Relaxed structures: La6RhZn2

One point defect at a time was put into La6RhZn2: Zn vacancy; Rh-on-Zn antisite; O interstitial. The perfect cell has 27 atoms. Its lattice was held, and the atoms relaxed.

La6RhZn2 (P-62m), relaxed in r2SCAN:
{"group": "P-62m", "cell": {"a": 8.818, "c": 3.891}, "sites": [["La", "3f", 0, 0.4098, 0], ["La", "3g", 0, 0.7565, 0.5], ["Rh", "1a", 0, 0, 0], ["Zn", "2d", "1/3", "2/3", 0.5]]}

La6RhZn2 (P-62m), relaxed in PBEsol:
{"group": "P-62m", "cell": {"a": 8.693, "c": 3.751}, "sites": [["La", "3f", 0, 0.4072, 0], ["La", "3g", 0, 0.7511, 0.5], ["Rh", "1a", 0, 0, 0], ["Zn", "2d", "1/3", "2/3", 0.5]]}

A neutral Zn vacancy in La6RhZn2 (P-62m), 27-atom cell, relaxed in r2SCAN:
{"group": "P-6", "cell": {"a": 8.818, "c": 11.673}, "sites": [["La", "3j", 0.2518, 0.228, 0], ["La", "3k", 0.4155, 0.0145, 0.5], ["La", "6l", 0.0169, 0.4227, 0.1658], ["La", "6l", 0.2471, 0.243, 0.3343], ["Rh", "1b", 0, 0, 0.5], ["Rh", "2g", 0, 0, 0.1672], ["Zn", "1e", "2/3", "1/3", 0], ["Zn", "2h", "1/3", "2/3", 0.3614], ["Zn", "2i", "2/3", "1/3", 0.3055]]}

A neutral Zn vacancy in La6RhZn2 (P-62m), 27-atom cell, relaxed in PBEsol:
{"group": "P-6", "cell": {"a": 8.693, "c": 11.253}, "sites": [["La", "3j", 0.2555, 0.2341, 0], ["La", "3k", 0.415, 0.0191, 0.5], ["La", "6l", 0.0193, 0.4225, 0.1653], ["La", "6l", 0.2505, 0.2485, 0.3337], ["Rh", "1b", 0, 0, 0.5], ["Rh", "2g", 0, 0, 0.1674], ["Zn", "1e", "2/3", "1/3", 0], ["Zn", "2h", "1/3", "2/3", 0.3672], ["Zn", "2i", "2/3", "1/3", 0.3003]]}

A neutral Rh-on-Zn antisite in La6RhZn2 (P-62m), 27-atom cell, relaxed in r2SCAN:
{"group": "P-6", "cell": {"a": 8.818, "c": 11.673}, "sites": [["La", "3j", 0.2462, 0.2297, 0], ["La", "3k", 0.4212, 0.0191, 0.5], ["La", "6l", 0.0351, 0.4345, 0.1561], ["La", "6l", 0.2499, 0.2424, 0.3363], ["Rh", "1b", 0, 0, 0.5], ["Rh", "1c", "1/3", "2/3", 0], ["Rh", "2g", 0, 0, 0.1733], ["Zn", "1e", "2/3", "1/3", 0], ["Zn", "2h", "1/3", "2/3", 0.3665], ["Zn", "2i", "2/3", "1/3", 0.2963]]}

A neutral Rh-on-Zn antisite in La6RhZn2 (P-62m), 27-atom cell, relaxed in PBEsol:
{"group": "P-6", "cell": {"a": 8.693, "c": 11.253}, "sites": [["La", "3j", 0.2542, 0.2359, 0], ["La", "3k", 0.4212, 0.0239, 0.5], ["La", "6l", 0.0371, 0.4329, 0.1594], ["La", "6l", 0.252, 0.2466, 0.3356], ["Rh", "1b", 0, 0, 0.5], ["Rh", "1c", "1/3", "2/3", 0], ["Rh", "2g", 0, 0, 0.1712], ["Zn", "1e", "2/3", "1/3", 0], ["Zn", "2h", "1/3", "2/3", 0.3725], ["Zn", "2i", "2/3", "1/3", 0.2886]]}

A neutral O interstitial in La6RhZn2 (P-62m), 27-atom cell, relaxed in r2SCAN:
28
Lattice="8.8176 0 0 -4.4088 7.6363 0 0 0 11.6728" pbc="T T T"
La 3.625 0.269 0
O 2.214 2.11 0
La -1.813 3.203 0
La 2.755 4.344 0
Rh 4.131 7.328 0
Zn 0.078 5.153 1.828
La 6.641 0.071 1.978
La 1.003 1.77 2.003
La -3.256 5.764 1.962
Zn 4.539 2.636 2.353
La 3.577 0.028 3.889
La -1.613 3.202 3.909
La 2.554 4.536 3.92
Rh 4.23 7.321 3.96
La 6.616 0.202 5.836
La 1.117 1.802 5.836
Zn 4.434 2.64 5.836
Zn 0.08 5.193 5.836
La -3.215 5.722 5.836
Rh 4.23 7.321 7.712
La 3.577 0.028 7.784
La -1.613 3.202 7.763
La 2.554 4.536 7.752
Zn 4.539 2.636 9.32
La 6.641 0.071 9.695
La 1.003 1.77 9.669
La -3.256 5.764 9.71
Zn 0.078 5.153 9.845

A neutral O interstitial in La6RhZn2 (P-62m), 27-atom cell, relaxed in PBEsol:
28
Lattice="8.6933 0 0 -4.3467 7.5286 0 0 0 11.2529" pbc="T T T"
La 3.589 0.231 0
O 2.313 2.139 0
La 6.771 3.05 0
La 2.749 4.37 0
Rh 4.163 7.43 0
Zn 0.019 5.025 1.596
La 1.014 1.844 1.932
La -3.244 5.667 1.896
La 2.195 7.515 1.933
Zn 4.412 2.539 2.402
La -1.631 3.118 3.737
La -0.822 7.429 3.708
La 2.508 4.524 3.787
Rh 4.35 7.477 3.872
La 6.476 0.086 5.626
La 1.198 1.891 5.626
Zn 4.375 2.501 5.626
Zn 0.003 5.044 5.626
La 5.43 5.55 5.626
Rh 4.35 7.477 7.381
La -1.631 3.118 7.516
La 2.508 4.524 7.466
La -0.822 7.429 7.545
Zn 4.412 2.539 8.85
La 1.014 1.844 9.321
La 2.195 7.515 9.32
La -3.244 5.667 9.356
Zn 0.019 5.025 9.657
